Relaxed structures: Co2NiSi6

One point defect at a time was put into Co2NiSi6: Co-on-Si antisite (next to 4 Co); N interstitial. The perfect cell has 36 atoms. Its lattice was held, and the atoms relaxed.

A neutral Co-on-Si antisite (next to 4 Co) in Co2NiSi6 (P-3m1), 36-atom cell, spin-polarized, relaxed in PBE (VASP):
{"group": "P3m1", "cell": {"a": 7.583, "c": 9.35}, "sites": [["Co", "1a", 0, 0, 0.4173], ["Co", "1a", 0, 0, 0.6652], ["Co", "1b", "1/3", "2/3", 0.3345], ["Co", "3d", 0.0003, 0.5002, 0.6671], ["Co", "3d", 0.3338, 0.1669, 0.3322], ["Ni", "1c", "2/3", "1/3", 0.0001], ["Ni", "3d", 0.1663, 0.3326, 0.0006], ["Si", "1a", 0, 0, 0.9092], ["Si", "1b", "1/3", "2/3", 0.0896], ["Si", "1b", "1/3", "2/3", 0.582], ["Si", "1c", "2/3", "1/3", 0.2556], ["Si", "1c", "2/3", "1/3", 0.7451], ["Si", "3d", 0, 0.5, 0.9121], ["Si", "3d", 0.1663, 0.3325, 0.2555], ["Si", "3d", 0.1668, 0.3336, 0.7467], ["Si", "3d", 0.3319, 0.166, 0.5801], ["Si", "3d", 0.3348, 0.1674, 0.0873], ["Si", "3d", 0.5004, 0.0008, 0.4188]]}

A neutral N interstitial in Co2NiSi6 (P-3m1), 36-atom cell, relaxed in PBE (VASP):
37
Lattice="7.5826 0 0 -3.7913 6.5667 0 0 0 9.3501" pbc="T T T"
Ni 5.632 3.239 0.009
Ni 3.806 6.537 0.023
Ni -0.019 6.512 0.053
Si -0.278 2.014 0.797
Si -1.905 5.417 0.849
Si 3.761 2.153 0.856
Si 1.911 5.471 0.865
N 0.814 3.032 1.56
Si 5.617 3.26 2.427
Si 0.008 6.538 2.425
Si 3.79 6.539 2.433
Si 1.995 3.34 2.715
Co -1.888 5.448 3.125
Co -0.058 2.172 3.188
Co 3.771 2.158 3.162
Co 1.92 5.487 3.184
Si 1.879 1.052 3.966
Si 5.67 1.088 3.98
Si -0.016 4.399 3.99
Si 3.845 4.393 3.998
Si -0.031 2.17 5.484
Si 3.775 2.165 5.488
Si -1.912 5.46 5.472
Si 1.876 5.468 5.499
Co 1.87 1.07 6.262
Co 5.661 1.076 6.29
Co -0.036 4.368 6.264
Co 3.766 4.36 6.283
Si 1.862 3.262 6.974
Si 5.655 3.266 6.993
Si -0.041 6.54 7.009
Si 3.771 6.545 6.999
Si 5.619 1.025 8.535
Si 1.895 1.061 8.538
Si -0.052 4.358 8.52
Si 3.774 4.362 8.562
Ni 1.91 3.286 9.281
